Relaxed structures: Hf3V2Se10

In Hf3V2Se10, every Se atom was replaced by S or Te. Each began in the structure of Hf3V2Se10, and the atoms and the lattice relaxed within its symmetry.

Hf3V2S10 (P-3m1), held on the lattice of Hf3V2Se10, spin-polarized, relaxed in PBE+D3(BJ) (GPAW):
{"group": "P-3m1", "cell": {"a": 3.598, "c": 29.534}, "sites": [["Hf", "1a", 0, 0, 0], ["Hf", "2c", 0, 0, 0.3955], ["S", "2d", "1/3", "2/3", 0.0498], ["S", "2d", "1/3", "2/3", 0.2415], ["S", "2d", "1/3", "2/3", 0.4453], ["S", "2d", "1/3", "2/3", 0.6542], ["S", "2d", "1/3", "2/3", 0.8459], ["V", "2c", 0, 0, 0.1978]]}
